Relaxed structures: PbZrO3

In PbZrO3, every Pb atom was replaced by Ca, Ge or Ba. Each began in the structure of PbZrO3, and the atoms and the lattice relaxed within its symmetry.

GeZrO3 (P4mm), unstable to distortion according to a learned potential, relaxed in PBE (Quantum ESPRESSO) (doubtful):
{"group": "P4mm", "cell": {"a": 4.027, "c": 4.461}, "sites": [["Ge", "1a", 0, 0, 0.2016], ["O", "1b", 0.5, 0.5, 0.007], ["O", "2c", 0, 0.5, 0.4506], ["Zr", "1b", 0.5, 0.5, 0.5805]]}

CaZrO3 (P4mm), held on the lattice of PbZrO3, relaxed in PBE (Quantum ESPRESSO):
{"group": "P4mm", "cell": {"a": 4.163, "c": 4.324}, "sites": [["Ca", "1a", 0, 0, 0.1809], ["O", "1b", 0.5, 0.5, 0.0115], ["O", "2c", 0, 0.5, 0.4709], ["Zr", "1b", 0.5, 0.5, 0.5561]]}
